Relaxed structures: Mg3ZnO4

The amount of In in Mg3ZnO4 was varied, by putting it in place of one Mg atom (site 1 of 2) in cells of 64, 32 and 16 atoms. In each cell the atoms and the lattice relaxed.

In substituting for Mg (site 1 of 2) in Mg3ZnO4 (Pmmm), 4.17% In, relaxed in PBEsol:
{"group": "Fmmm", "cell": {"a": 12.045, "b": 12.073, "c": 17.012}, "sites": [["In", "4a", 0, 0, 0], ["Mg", "4b", 0, 0, 0.5], ["Mg", "8c", 0, 0.25, 0.25], ["Mg", "8h", 0, 0.2464, 0.5], ["Mg", "8i", 0, 0, 0.2522], ["Mg", "32p", 0.1252, 0.125, 0.3749], ["Mg", "32p", 0.1271, 0.1268, 0.1274], ["O", "8i", 0, 0, 0.1292], ["O", "8i", 0, 0, 0.3753], ["O", "16j", 0.25, 0.25, 0.1259], ["O", "16m", 0, 0.2495, 0.125], ["O", "16n", 0.2492, 0, 0.1246], ["O", "16o", 0.1215, 0.1242, 0.5], ["O", "16o", 0.1259, 0.13, 0], ["O", "32p", 0.1222, 0.1249, 0.2507], ["Zn", "8d", 0.25, 0, 0.25], ["Zn", "8e", 0.25, 0.25, 0], ["Zn", "8f", 0.25, 0.25, 0.25], ["Zn", "8g", 0.2445, 0, 0.5]]}

In substituting for Mg (site 1 of 2) in Mg3ZnO4 (Pmmm), 8.33% In, relaxed in PBEsol:
{"group": "Fmmm", "cell": {"a": 8.568, "b": 12.125, "c": 12.16}, "sites": [["In", "4a", 0, 0, 0], ["Mg", "4b", 0, 0, 0.5], ["Mg", "8i", 0, 0, 0.2534], ["Mg", "32p", 0.2466, 0.127, 0.3732], ["O", "8d", 0.25, 0, 0.25], ["O", "8e", 0.25, 0.25, 0], ["O", "8f", 0.25, 0.25, 0.25], ["O", "8g", 0.2419, 0, 0.5], ["O", "16m", 0, 0.1214, 0.3759], ["O", "16m", 0, 0.1262, 0.1305], ["Zn", "8c", 0, 0.25, 0.25], ["Zn", "8h", 0, 0.245, 0.5]]}

In substituting for Mg (site 1 of 2) in Mg3ZnO4 (Pmmm), 16.7% In, relaxed in PBEsol:
{"group": "Fmmm", "cell": {"a": 6.152, "b": 8.696, "c": 12.262}, "sites": [["In", "4a", 0, 0, 0], ["Mg", "4b", 0, 0, 0.5], ["Mg", "16j", 0.25, 0.25, 0.1288], ["O", "8c", 0, 0.25, 0.25], ["O", "8h", 0, 0.2379, 0.5], ["O", "16n", 0.24, 0, 0.3724], ["Zn", "8i", 0, 0, 0.2502]]}
